Relaxed structures: Pd4Sn

In Pd4Sn, a fraction x of the Sn atoms was replaced by Ge. Every composition used one cell of 10 atoms with 2 of these sites, and the atoms and the lattice relaxed.

Pd4Sn (P2/m), relaxed in r2SCAN (our DFT code):
{"group": "P2/m", "cell": {"a": 3.979, "b": 3.898, "c": 5.95, "beta": 109.51}, "sites": [["Pd", "2m", 0.3406, 0, 0.6809], ["Pd", "2n", 0.1611, 0.5, 0.3221], ["Sn", "1a", 0, 0, 0]]}

Pd4Sn (P2/m), relaxed in PBEsol (our DFT code):
{"group": "P2/m", "cell": {"a": 3.922, "b": 3.859, "c": 5.957, "beta": 109.2}, "sites": [["Pd", "2m", 0.3389, 0, 0.6776], ["Pd", "2n", 0.162, 0.5, 0.324], ["Sn", "1a", 0, 0, 0]]}

Pd4Sn (P2/m), relaxed in SCAN+rVV10 (VASP):
{"group": "P2/m", "cell": {"a": 3.939, "b": 3.85, "c": 5.974, "beta": 109.23}, "sites": [["Pd", "2m", 0.3392, 0, 0.6789], ["Pd", "2n", 0.1623, 0.5, 0.3235], ["Sn", "1a", 0, 0, 0]]}

Pd4Sn (P2/m), relaxed in HSE06 (our DFT code):
{"group": "P2/m", "cell": {"a": 4.099, "b": 3.961, "c": 5.74, "beta": 110.81}, "sites": [["Pd", "2m", 0.3447, 0, 0.689], ["Pd", "2n", 0.1592, 0.5, 0.3181], ["Sn", "1a", 0, 0, 0]]}

Pd8SnGe (C2/m), relaxed in PBEsol (our DFT code):
{"group": "C2/m", "cell": {"a": 8.135, "b": 7.901, "c": 5.456, "beta": 111.67}, "sites": [["Ge", "2a", 0, 0, 0], ["Pd", "4i", 0.1688, 0, 0.7037], ["Pd", "4i", 0.1776, 0.5, 0.6869], ["Pd", "8j", 0.0785, 0.2422, 0.3111], ["Sn", "2b", 0, 0.5, 0]]}

Pd8SnGe (C2/m), relaxed in SCAN+rVV10 (VASP):
{"group": "C2/m", "cell": {"a": 8.159, "b": 7.903, "c": 5.463, "beta": 111.76}, "sites": [["Ge", "2a", 0, 0, 0], ["Pd", "4i", 0.1688, 0, 0.7061], ["Pd", "4i", 0.1784, 0.5, 0.6888], ["Pd", "8j", 0.0781, 0.2419, 0.3096], ["Sn", "2b", 0, 0.5, 0]]}

Pd8SnGe (C2/m), relaxed in HISS (our DFT code):
{"group": "C2/m", "cell": {"a": 8.247, "b": 7.969, "c": 5.438, "beta": 112.01}, "sites": [["Ge", "2a", 0, 0, 0], ["Pd", "4i", 0.1704, 0, 0.7106], ["Pd", "4i", 0.1787, 0.5, 0.6919], ["Pd", "8j", 0.077, 0.2414, 0.3048], ["Sn", "2b", 0, 0.5, 0]]}

Pd8SnGe (C2/m), relaxed in HSE06 (our DFT code):
{"group": "C2/m", "cell": {"a": 8.247, "b": 7.977, "c": 5.456, "beta": 111.95}, "sites": [["Ge", "2a", 0, 0, 0], ["Pd", "4i", 0.1699, 0, 0.709], ["Pd", "4i", 0.1786, 0.5, 0.6909], ["Pd", "8j", 0.0774, 0.2416, 0.3065], ["Sn", "2b", 0, 0.5, 0]]}

Pd4Ge (P2/m), relaxed in r2SCAN (our DFT code):
{"group": "P2/m", "cell": {"a": 4.042, "b": 3.927, "c": 5.372, "beta": 112.08}, "sites": [["Ge", "1a", 0, 0, 0], ["Pd", "2m", 0.353, 0, 0.706], ["Pd", "2n", 0.1496, 0.5, 0.2993]]}

Pd4Ge (P2/m), relaxed in PBEsol (our DFT code):
{"group": "P2/m", "cell": {"a": 4.008, "b": 3.905, "c": 5.332, "beta": 112.06}, "sites": [["Ge", "1a", 0, 0, 0], ["Pd", "2m", 0.352, 0, 0.7041], ["Pd", "2n", 0.1502, 0.5, 0.3005]]}

Pd4Ge (P2/m), relaxed in HISS (our DFT code):
{"group": "P2/m", "cell": {"a": 4.04, "b": 3.916, "c": 5.36, "beta": 112.13}, "sites": [["Ge", "1a", 0, 0, 0], ["Pd", "2m", 0.3544, 0, 0.7091], ["Pd", "2n", 0.148, 0.5, 0.2954]]}
